Relaxed structures: Ga3PAs2

The P and As atoms of Ga3PAs2 were arranged in different patterns on the sites that they share. All patterns used one cell of 12 atoms with 6 of these sites, and the atoms and the lattice relaxed.

Ga3PAs2 (P3m1), P3m1 order with 17% unlike pairs, relaxed in PBE (VASP):
{"group": "P3m1", "cell": {"a": 3.993, "c": 19.755}, "sites": [["As", "1a", 0, 0, 0.2041], ["As", "1a", 0, 0, 0.5437], ["As", "1c", "2/3", "1/3", 0.3738], ["As", "1c", "2/3", "1/3", 0.7135], ["Ga", "1a", 0, 0, 0.3301], ["Ga", "1a", 0, 0, 0.6698], ["Ga", "1a", 0, 0, 0], ["Ga", "1c", "2/3", "1/3", 0.1601], ["Ga", "1c", "2/3", "1/3", 0.5], ["Ga", "1c", "2/3", "1/3", 0.8398], ["P", "1a", 0, 0, 0.8784], ["P", "1c", "2/3", "1/3", 0.0388]]}

Ga3PAs2 (P3m1), P3m1 order with 17% unlike pairs, relaxed in revPBE (GPAW):
{"group": "P3m1", "cell": {"a": 4.038, "c": 19.964}, "sites": [["As", "1a", 0, 0, 0.2043], ["As", "1a", 0, 0, 0.5436], ["As", "1c", "2/3", "1/3", 0.3739], ["As", "1c", "2/3", "1/3", 0.7133], ["Ga", "1a", 0, 0, 0.3303], ["Ga", "1a", 0, 0, 0.6697], ["Ga", "1a", 0, 0, 0], ["Ga", "1c", "2/3", "1/3", 0.1605], ["Ga", "1c", "2/3", "1/3", 0.5], ["Ga", "1c", "2/3", "1/3", 0.8395], ["P", "1a", 0, 0, 0.8782], ["P", "1c", "2/3", "1/3", 0.0389]]}

Ga3PAs2 (P3m1), P3m1 order with 33% unlike pairs, relaxed in PBE (VASP):
{"group": "P3m1", "cell": {"a": 3.993, "c": 19.753}, "sites": [["As", "1a", 0, 0, 0.2118], ["As", "1c", "2/3", "1/3", 0.042], ["As", "1c", "2/3", "1/3", 0.3816], ["As", "1c", "2/3", "1/3", 0.7118], ["Ga", "1a", 0, 0, 0.3379], ["Ga", "1a", 0, 0, 0.6679], ["Ga", "1a", 0, 0, 0.998], ["Ga", "1c", "2/3", "1/3", 0.168], ["Ga", "1c", "2/3", "1/3", 0.508], ["Ga", "1c", "2/3", "1/3", 0.8381], ["P", "1a", 0, 0, 0.5465], ["P", "1a", 0, 0, 0.8766]]}

Ga3PAs2 (P63mc), relaxed in PBE (VASP):
{"group": "P6_3mc", "cell": {"a": 3.993, "c": 19.753}, "sites": [["As", "2b", "1/3", "2/3", 0.0436], ["As", "2b", "1/3", "2/3", 0.7133], ["Ga", "2b", "1/3", "2/3", 0.1696], ["Ga", "2b", "1/3", "2/3", 0.4996], ["Ga", "2b", "1/3", "2/3", 0.8396], ["P", "2b", "1/3", "2/3", 0.3782]]}

Ga3PAs2 (P63mc), relaxed in revPBE (GPAW):
{"group": "P6_3mc", "cell": {"a": 4.038, "c": 19.964}, "sites": [["As", "2b", "1/3", "2/3", 0.0437], ["As", "2b", "1/3", "2/3", 0.7132], ["Ga", "2b", "1/3", "2/3", 0.1697], ["Ga", "2b", "1/3", "2/3", 0.4999], ["Ga", "2b", "1/3", "2/3", 0.8394], ["P", "2b", "1/3", "2/3", 0.3782]]}
